Relaxed structures: La2NbO5

One point defect at a time was put into La2NbO5: O vacancy (next to 1 Nb); La-on-Nb antisite; F interstitial. The perfect cell has 32 atoms. Its lattice was held, and the atoms relaxed.

La2NbO5 (I4/m), relaxed in r2SCAN:
{"group": "I4/m", "cell": {"a": 8.995, "c": 6.177}, "sites": [["La", "8h", 0.1122, 0.3254, 0], ["Nb", "4e", 0, 0, 0.2755], ["O", "4d", 0, 0.5, 0.25], ["O", "16i", 0.0934, 0.8097, 0.2267]]}

La2NbO5 (I4/m), relaxed in r2SCAN+D3(BJ):
{"group": "I4/m", "cell": {"a": 8.97, "c": 6.151}, "sites": [["La", "8h", 0.1125, 0.3256, 0], ["Nb", "4e", 0, 0, 0.2754], ["O", "4d", 0, 0.5, 0.25], ["O", "16i", 0.0936, 0.8093, 0.2269]]}

A neutral O vacancy (next to 1 Nb) in La2NbO5 (I4/m), 32-atom cell, spin-polarized, relaxed in r2SCAN:
31
Lattice="0 0 6.1767 -8.9951 0 0 0 -8.9951 0" pbc="T T T"
La -6.082 -7.922 0.032
La -0.98 -6.113 0.004
La -2.961 -0.972 0.062
Nb -4.312 -4.545 1.272
O -0.942 -1.803 1.374
O -1.708 -8.189 1.504
O -8.107 -7.399 1.469
O -8.803 -4.484 1.542
O -7.299 -1.065 1.509
O -4.527 -8.846 1.596
O -5.523 -5.948 1.594
O -2.64 -5.343 1.613
O -3.97 -2.724 1.631
Nb -0.004 -0.114 1.662
La -1.537 -3.523 3.142
La -3.398 -7.379 3.196
La -7.442 -5.65 3.157
La -5.493 -1.447 3.189
O -6.243 -3.642 4.057
O -2.734 -5.343 4.447
O -5.349 -6.207 4.495
O -3.652 -2.737 4.494
O -0.011 -4.527 4.643
Nb -8.989 -0.017 4.569
O -4.478 -8.936 4.695
Nb -4.534 -4.446 4.73
O -0.809 -1.769 4.729
O -1.718 -8.161 4.828
O -8.152 -7.275 4.811
O -7.249 -0.821 4.85
La -8.053 -2.92 6.065

A neutral O vacancy (next to 1 Nb) in La2NbO5 (I4/m), 32-atom cell, spin-polarized, relaxed in PBEsol:
31
Lattice="0 0 6.103 -8.9264 0 0 0 -8.9264 0" pbc="T T T"
La -6.044 -7.872 0.035
La -0.967 -6.072 0.008
La -2.932 -0.962 0.062
Nb -4.272 -4.515 1.276
O -0.928 -1.799 1.361
O -1.708 -8.127 1.474
O -8.052 -7.322 1.455
O -5.5 -5.905 1.549
O -8.749 -4.447 1.529
O -7.226 -1.04 1.474
O -4.49 -8.781 1.583
O -2.615 -5.315 1.61
O -3.933 -2.693 1.599
Nb -0.004 -0.11 1.64
La -7.384 -5.601 3.12
La -1.527 -3.499 3.108
La -5.449 -1.44 3.149
La -3.373 -7.322 3.164
O -6.211 -3.609 4.026
O -5.306 -6.171 4.422
O -2.696 -5.308 4.415
O -3.622 -2.709 4.424
Nb -8.92 -0.015 4.513
O -4.445 -8.871 4.644
O -0.008 -4.494 4.589
Nb -4.497 -4.415 4.661
O -0.807 -1.765 4.679
O -1.716 -8.095 4.768
O -8.086 -7.212 4.76
O -7.185 -0.819 4.785
La -7.996 -2.891 5.995

A neutral O vacancy (next to 1 Nb) in La2NbO5 (I4/m), 32-atom cell, spin-polarized, relaxed in r2SCAN+D3(BJ):
31
Lattice="0 0 6.1514 -8.9704 0 0 0 -8.9704 0" pbc="T T T"
La -6.066 -7.902 0.033
La -0.979 -6.095 0.004
La -2.952 -0.972 0.058
Nb -4.305 -4.532 1.275
O -0.937 -1.802 1.367
O -1.706 -8.166 1.496
O -8.086 -7.373 1.465
O -8.779 -4.47 1.534
O -7.273 -1.058 1.496
O -4.512 -8.825 1.588
O -5.501 -5.946 1.598
O -2.633 -5.33 1.609
O -3.944 -2.715 1.633
Nb -0.004 -0.114 1.653
La -7.424 -5.636 3.143
La -1.536 -3.509 3.124
La -3.393 -7.357 3.178
La -5.478 -1.442 3.173
O -6.231 -3.63 4.038
O -2.727 -5.327 4.436
O -5.337 -6.191 4.483
O -3.642 -2.725 4.481
Nb -8.966 -0.016 4.548
O -0.012 -4.515 4.622
O -4.467 -8.91 4.674
Nb -4.523 -4.433 4.714
O -0.811 -1.766 4.709
O -1.718 -8.136 4.805
O -8.129 -7.254 4.793
O -7.228 -0.821 4.826
La -8.022 -2.915 6.037

A neutral La-on-Nb antisite in La2NbO5 (I4/m), 32-atom cell, relaxed in r2SCAN:
{"group": "P4", "cell": {"a": 8.995, "c": 6.177}, "sites": [["La", "1a", 0, 0, 0.6172], ["La", "4d", 0.116, 0.6696, 0.9933], ["La", "4d", 0.1742, 0.3877, 0.5026], ["Nb", "1a", 0, 0, 0.1293], ["Nb", "1b", 0.5, 0.5, 0.2251], ["Nb", "1b", 0.5, 0.5, 0.775], ["O", "2c", 0, 0.5, 0.2523], ["O", "2c", 0, 0.5, 0.7423], ["O", "4d", 0.0857, 0.1761, 0.2559], ["O", "4d", 0.0962, 0.1965, 0.8158], ["O", "4d", 0.3088, 0.5898, 0.7241], ["O", "4d", 0.3109, 0.5952, 0.2742]]}

A neutral La-on-Nb antisite in La2NbO5 (I4/m), 32-atom cell, relaxed in PBEsol:
{"group": "P4", "cell": {"a": 8.926, "c": 6.103}, "sites": [["La", "1a", 0, 0, 0.6132], ["La", "4d", 0.1159, 0.6698, 0.9945], ["La", "4d", 0.1742, 0.3874, 0.5036], ["Nb", "1a", 0, 0, 0.1232], ["Nb", "1b", 0.5, 0.5, 0.2281], ["Nb", "1b", 0.5, 0.5, 0.7749], ["O", "2c", 0, 0.5, 0.2535], ["O", "2c", 0, 0.5, 0.7438], ["O", "4d", 0.0846, 0.1778, 0.2538], ["O", "4d", 0.0959, 0.1967, 0.8142], ["O", "4d", 0.3076, 0.5904, 0.7249], ["O", "4d", 0.3093, 0.5953, 0.2755]]}

A neutral La-on-Nb antisite in La2NbO5 (I4/m), 32-atom cell, relaxed in r2SCAN+D3(BJ):
{"group": "P4", "cell": {"a": 8.97, "c": 6.151}, "sites": [["La", "1a", 0, 0, 0.6142], ["La", "4d", 0.1163, 0.6694, 0.9942], ["La", "4d", 0.1739, 0.3869, 0.5036], ["Nb", "1a", 0, 0, 0.1259], ["Nb", "1b", 0.5, 0.5, 0.2262], ["Nb", "1b", 0.5, 0.5, 0.7758], ["O", "2c", 0, 0.5, 0.2533], ["O", "2c", 0, 0.5, 0.7434], ["O", "4d", 0.0855, 0.1764, 0.2544], ["O", "4d", 0.0962, 0.1965, 0.8144], ["O", "4d", 0.3084, 0.5899, 0.7248], ["O", "4d", 0.3105, 0.5955, 0.2747]]}

A neutral F interstitial in La2NbO5 (I4/m), 32-atom cell, relaxed in r2SCAN:
33
Lattice="0 0 6.1767 -8.9951 0 0 0 -8.9951 0" pbc="T T T"
La -6.063 -7.95 0
La -1.08 -6.055 0
F -6.231 -5.108 0
La -7.982 -2.983 0
La -2.973 -1.054 0
O -1.708 -8.163 1.39
O -8.169 -7.293 1.416
Nb -4.645 -4.539 1.401
O -0.853 -1.726 1.409
O -7.295 -0.836 1.377
O -4.495 -8.991 1.512
O -0.042 -4.511 1.545
O -2.855 -5.316 1.656
O -3.71 -2.833 1.664
Nb -0.008 -0.019 1.672
O -6.232 -3.564 1.836
O -5.283 -6.28 1.851
La -3.475 -7.414 3.088
La -7.498 -5.525 3.088
La -1.656 -3.515 3.088
La -5.495 -1.554 3.088
O -5.283 -6.28 4.326
O -6.232 -3.564 4.34
O -2.855 -5.316 4.521
O -3.71 -2.833 4.512
Nb -0.008 -0.019 4.504
O -0.042 -4.511 4.631
O -4.495 -8.991 4.665
O -1.708 -8.163 4.786
O -8.169 -7.293 4.761
Nb -4.645 -4.539 4.776
O -0.853 -1.726 4.767
O -7.295 -0.836 4.8

A neutral F interstitial in La2NbO5 (I4/m), 32-atom cell, relaxed in PBEsol:
33
Lattice="0 0 6.103 -8.9264 0 0 0 -8.9264 0" pbc="T T T"
La -6.004 -7.874 0
La -1.08 -6 0
F -6.224 -5.086 0
La -7.905 -2.972 0
La -2.957 -1.055 0
O -1.707 -8.098 1.372
O -8.107 -7.223 1.403
Nb -4.611 -4.504 1.392
O -0.848 -1.726 1.396
O -7.224 -0.829 1.361
O -4.456 -8.923 1.493
O -0.043 -4.477 1.527
O -2.819 -5.276 1.639
O -3.678 -2.798 1.647
Nb -0.007 -0.02 1.62
O -5.241 -6.254 1.822
O -6.201 -3.524 1.809
La -3.45 -7.352 3.051
La -7.436 -5.475 3.051
La -1.651 -3.497 3.051
La -5.441 -1.548 3.051
O -5.241 -6.254 4.281
O -6.201 -3.524 4.294
O -2.819 -5.276 4.464
O -3.678 -2.798 4.456
Nb -0.007 -0.02 4.483
O -4.456 -8.923 4.61
O -0.043 -4.477 4.576
O -1.707 -8.098 4.731
O -8.107 -7.223 4.7
Nb -4.611 -4.504 4.711
O -0.848 -1.726 4.707
O -7.224 -0.829 4.742

A neutral F interstitial in La2NbO5 (I4/m), 32-atom cell, relaxed in r2SCAN+D3(BJ):
33
Lattice="0 0 6.1514 -8.9704 0 0 0 -8.9704 0" pbc="T T T"
La -6.041 -7.915 0
La -1.081 -6.034 0
F -6.247 -5.107 0
La -7.95 -2.982 0
La -2.968 -1.056 0
O -1.705 -8.14 1.385
O -8.146 -7.269 1.412
Nb -4.634 -4.527 1.394
O -0.851 -1.725 1.406
O -7.27 -0.834 1.373
O -4.48 -8.965 1.506
O -0.043 -4.499 1.54
O -2.843 -5.302 1.648
O -3.698 -2.822 1.656
Nb -0.007 -0.02 1.659
O -5.268 -6.269 1.841
O -6.219 -3.549 1.825
La -3.46 -7.393 3.076
La -7.477 -5.509 3.076
La -1.652 -3.505 3.076
La -5.477 -1.547 3.076
O -5.268 -6.269 4.311
O -6.219 -3.549 4.327
O -2.843 -5.302 4.504
O -3.698 -2.822 4.495
Nb -0.007 -0.02 4.493
O -4.48 -8.965 4.646
O -0.043 -4.499 4.611
O -8.146 -7.269 4.739
O -0.851 -1.725 4.745
O -1.705 -8.14 4.766
Nb -4.634 -4.527 4.757
O -7.27 -0.834 4.779
